Relaxed structures: In2PSb

In strained In2PSb, one Sb atom in 9 was replaced by Si, Ge or Te. All runs used one cell of 36 atoms, in which the atoms and the lattice normal to the strained plane relaxed.

In2PSb (P3m1), under +0.5% of biaxial strain in the (0001) plane, relaxed in LDA (VASP):
{"group": "P3m1", "cell": {"a": 4.351, "c": 7.138}, "sites": [["In", "1b", "1/3", "2/3", 0.0335], ["In", "1c", "2/3", "1/3", 0.4901], ["P", "1c", "2/3", "1/3", 0.135], ["Sb", "1b", "1/3", "2/3", 0.6414]]}

Si substituting for Sb in In2PSb (P3m1), under +0.5% of biaxial strain in the (0001) plane, 1 in 9, relaxed in LDA (VASP):
{"group": "R3m", "cell": {"a": 13.054, "c": 21.332}, "sites": [["In", "3a", 0, 0, 0.2338], ["In", "3a", 0, 0, 0.5574], ["In", "3a", 0, 0, 0.9007], ["In", "9b", 0.2052, 0.1026, 0.3884], ["In", "9b", 0.2219, 0.4438, 0.7182], ["In", "9b", 0.222, 0.444, 0.3851], ["In", "18c", 0.0005, 0.3321, 0.2339], ["P", "9b", 0.2204, 0.1102, 0.5999], ["P", "9b", 0.2212, 0.1106, 0.2691], ["P", "9b", 0.2219, 0.4438, 0.5999], ["Sb", "3a", 0, 0, 0.1026], ["Sb", "3a", 0, 0, 0.7696], ["Sb", "18c", 0.0032, 0.3347, 0.1025], ["Si", "3a", 0, 0, 0.4363]]}

Ge substituting for Sb in In2PSb (P3m1), under +0.5% of biaxial strain in the (0001) plane, 1 in 9, relaxed in LDA (VASP):
{"group": "R3m", "cell": {"a": 13.054, "c": 21.358}, "sites": [["Ge", "3a", 0, 0, 0.5631], ["In", "3a", 0, 0, 0.0995], ["In", "3a", 0, 0, 0.441], ["In", "3a", 0, 0, 0.7664], ["In", "9b", 0.1036, 0.2072, 0.6123], ["In", "9b", 0.1105, 0.5552, 0.948], ["In", "9b", 0.1106, 0.5553, 0.6151], ["In", "18c", 0.0015, 0.3344, 0.4329], ["P", "9b", 0.1104, 0.2208, 0.3998], ["P", "9b", 0.1106, 0.5553, 0.7334], ["P", "9b", 0.1107, 0.2214, 0.7313], ["Sb", "3a", 0, 0, 0.2304], ["Sb", "3a", 0, 0, 0.8975], ["Sb", "18c", 0.0012, 0.3362, 0.2308]]}

Te substituting for Sb in In2PSb (P3m1), under +0.5% of biaxial strain in the (0001) plane, 1 in 9, relaxed in LDA (VASP):
{"group": "R3m", "cell": {"a": 13.054, "c": 21.408}, "sites": [["In", "3a", 0, 0, 0.2343], ["In", "3a", 0, 0, 0.5723], ["In", "3a", 0, 0, 0.9007], ["In", "9b", 0.2179, 0.4358, 0.0511], ["In", "9b", 0.2207, 0.1104, 0.717], ["In", "9b", 0.2216, 0.1108, 0.0524], ["In", "18c", 0.0012, 0.3345, 0.5677], ["P", "9b", 0.2215, 0.1108, 0.934], ["P", "9b", 0.2216, 0.4432, 0.2653], ["P", "9b", 0.222, 0.111, 0.2667], ["Sb", "3a", 0, 0, 0.1035], ["Sb", "3a", 0, 0, 0.7693], ["Sb", "18c", 0.0026, 0.3354, 0.4365], ["Te", "3a", 0, 0, 0.4355]]}
